Relaxed structures: Mg4CuGa

Biaxial strain was applied to Mg4CuGa in the (110) plane. Positive strain is tensile. The atoms and the rest of the lattice relaxed, so that the only stress is the imposed one.

Mg4CuGa (I422), relaxed in PBEsol (VASP):
{"group": "I422", "cell": {"a": 6.598, "c": 5.172}, "sites": [["Cu", "2a", 0, 0, 0], ["Ga", "2b", 0, 0, 0.5], ["Mg", "8j", 0.1626, 0.3374, 0.75]]}

Mg4CuGa (I422), relaxed in vdW-DF-cx (SIESTA):
{"group": "I422", "cell": {"a": 6.64, "c": 5.217}, "sites": [["Cu", "2a", 0, 0, 0], ["Ga", "2b", 0, 0, 0.5], ["Mg", "8j", 0.1615, 0.3385, 0.75]]}

Mg4CuGa (I422), +0.8% biaxial strain in the (110) plane, relaxed in r2SCAN (VASP):
{"group": "F222", "cell": {"a": 5.25, "b": 9.259, "c": 9.381}, "sites": [["Cu", "4a", 0, 0, 0], ["Ga", "4b", 0, 0, 0.5], ["Mg", "8h", 0.25, 0.25, 0.5864], ["Mg", "8i", 0.25, 0.0847, 0.25]]}

Mg4CuGa (I422), +0.8% biaxial strain in the (110) plane, relaxed in PBEsol (VASP):
{"group": "F222", "cell": {"a": 5.213, "b": 9.278, "c": 9.406}, "sites": [["Cu", "4a", 0, 0, 0], ["Ga", "4b", 0, 0, 0.5], ["Mg", "8h", 0.25, 0.25, 0.5874], ["Mg", "8i", 0.25, 0.0858, 0.25]]}

Mg4CuGa (I422), +0.8% biaxial strain in the (110) plane, relaxed in vdW-DF-cx (SIESTA):
{"group": "F222", "cell": {"a": 5.26, "b": 9.341, "c": 9.465}, "sites": [["Cu", "4a", 0, 0, 0], ["Ga", "4b", 0, 0, 0.5], ["Mg", "8h", 0.25, 0.25, 0.5886], ["Mg", "8i", 0.25, 0.0872, 0.25]]}

Mg4CuGa (I422), +1.6% biaxial strain in the (110) plane, relaxed in r2SCAN (VASP):
{"group": "F222", "cell": {"a": 5.292, "b": 9.221, "c": 9.455}, "sites": [["Cu", "4a", 0, 0, 0], ["Ga", "4b", 0, 0, 0.5], ["Mg", "8h", 0.25, 0.25, 0.5864], ["Mg", "8i", 0.25, 0.0833, 0.25]]}

Mg4CuGa (I422), +1.6% biaxial strain in the (110) plane, relaxed in PBEsol (VASP):
{"group": "F222", "cell": {"a": 5.255, "b": 9.235, "c": 9.481}, "sites": [["Cu", "4a", 0, 0, 0], ["Ga", "4b", 0, 0, 0.5], ["Mg", "8h", 0.25, 0.25, 0.5874], ["Mg", "8i", 0.25, 0.0844, 0.25]]}

Mg4CuGa (I422), +1.6% biaxial strain in the (110) plane, relaxed in vdW-DF-cx (SIESTA):
{"group": "F222", "cell": {"a": 5.302, "b": 9.295, "c": 9.54}, "sites": [["Cu", "4a", 0, 0, 0], ["Ga", "4b", 0, 0, 0.5], ["Mg", "8h", 0.25, 0.25, 0.5887], ["Mg", "8i", 0.25, 0.0858, 0.25]]}

Mg4CuGa (I422), +2.4% biaxial strain in the (110) plane, relaxed in r2SCAN (VASP):
{"group": "F222", "cell": {"a": 5.333, "b": 9.189, "c": 9.53}, "sites": [["Cu", "4a", 0, 0, 0], ["Ga", "4b", 0, 0, 0.5], ["Mg", "8h", 0.25, 0.25, 0.5863], ["Mg", "8i", 0.25, 0.082, 0.25]]}

Mg4CuGa (I422), +2.4% biaxial strain in the (110) plane, relaxed in PBEsol (VASP):
{"group": "F222", "cell": {"a": 5.296, "b": 9.197, "c": 9.556}, "sites": [["Cu", "4a", 0, 0, 0], ["Ga", "4b", 0, 0, 0.5], ["Mg", "8h", 0.25, 0.25, 0.5873], ["Mg", "8i", 0.25, 0.0831, 0.25]]}

Mg4CuGa (I422), +2.4% biaxial strain in the (110) plane, relaxed in vdW-DF-cx (SIESTA):
{"group": "F222", "cell": {"a": 5.343, "b": 9.251, "c": 9.615}, "sites": [["Cu", "4a", 0, 0, 0], ["Ga", "4b", 0, 0, 0.5], ["Mg", "8h", 0.25, 0.25, 0.5889], ["Mg", "8i", 0.25, 0.0844, 0.25]]}

Mg4CuGa (I422), +2.4% biaxial strain in the (110) plane, other dimensions held, relaxed in r2SCAN (VASP):
{"group": "F222", "cell": {"a": 5.333, "b": 9.306, "c": 9.53}, "sites": [["Cu", "4a", 0, 0, 0], ["Ga", "4b", 0, 0, 0.5], ["Mg", "8h", 0.25, 0.25, 0.5856], ["Mg", "8i", 0.25, 0.0828, 0.25]]}

Mg4CuGa (I422), +2.4% biaxial strain in the (110) plane, other dimensions held, relaxed in PBEsol (VASP):
{"group": "F222", "cell": {"a": 5.296, "b": 9.332, "c": 9.556}, "sites": [["Cu", "4a", 0, 0, 0], ["Ga", "4b", 0, 0, 0.5], ["Mg", "8h", 0.25, 0.25, 0.5867], ["Mg", "8i", 0.25, 0.0841, 0.25]]}

Mg4CuGa (I422), +2.4% biaxial strain in the (110) plane, other dimensions held, relaxed in vdW-DF-cx (SIESTA):
{"group": "F222", "cell": {"a": 5.343, "b": 9.39, "c": 9.615}, "sites": [["Cu", "4a", 0, 0, 0], ["Ga", "4b", 0, 0, 0.5], ["Mg", "8h", 0.25, 0.25, 0.5884], ["Mg", "8i", 0.25, 0.0854, 0.25]]}
